Crystal record: Mn3CdZn2 (Cmmm)

This crystal was built from Mn3AuZn2 (Cmmm; itself made from MnZn by substitution) by replacing Au by Cd.

The geometry is from PBEsol (GPAW, 550 eV cutoff) under symmetry constraints. Values from the machine-learned potential MACE-MPA-0 and r2SCAN (VASP) follow a separate relaxation.

Computing times, on virtual CPUs of a shared server
Method | k-points | One run
PBEsol (GPAW) | 11×11×10 | 7.8 min on 8 CPUs
r2SCAN (VASP) | 11×11×10 | not given
MACE-MPA-0 | n/a | under 1 s on 1 CPU
One run is the wall time to compute the 6-atom cell from scratch, at fixed geometry with those k-points, plus any analysis of its bands, orbitals and charges, which differs between methods.

The density of states is a broadened average over interpolated bands, and can be 20% or more from the value at the Fermi level itself. The formation energy's elemental references include antiferromagnetic fcc Mn. The spins were started parallel, and another order may lie lower.

data_Mn3CdZn2
_symmetry_space_group_name_H-M 'Cmmm'
_symmetry_Int_Tables_number 65
_cell_length_a 3.892
_cell_length_b 11.625
_cell_length_c 3.699
_cell_angle_alpha 90
_cell_angle_beta 90
_cell_angle_gamma 90
loop_
_atom_site_label
_atom_site_fract_x
_atom_site_fract_y
_atom_site_fract_z
Mn1 0 0 0
Mn2 0 0.3276 0
Zn1 0 0.1699 0.5
Cd1 0 0.5 0.5

Property | PBEsol | MACE-MPA-0 | r2SCAN
Formation energy (eV/atom) | 0.228 | 0.136 | n/a
Spin moment per atom (μB) | 1.49 | n/a | 1.93
Volume per atom (Å³) | 13.95 | 15.02 | n/a
Bulk modulus (GPa) | n/a | 89 | n/a
Density of states at E_F (states/eV per atom) | 0.84 | n/a | 0.43

It has no band gap in PBEsol, and the states at the Fermi level are mainly Mn d.

At 0 K, MACE-MPA-0 finds no imaginary vibration in a supercell of 48 atoms. In PBEsol it is unstable against its elements.